Relaxed structures: InAl2NAs2

In InAl2NAs2, every N atom was replaced by P or Sb. Each began in the structure of InAl2NAs2, and the atoms and the lattice relaxed within its symmetry.

InAl2NAs2 (I-4m2), relaxed in PBEsol (VASP):
{"group": "I-4m2", "cell": {"a": 3.841, "c": 15.426}, "sites": [["Al", "4e", 0, 0, 0.2961], ["As", "4f", 0, 0.5, 0.1094], ["In", "2a", 0, 0, 0], ["N", "2d", 0, 0.5, 0.75]]}
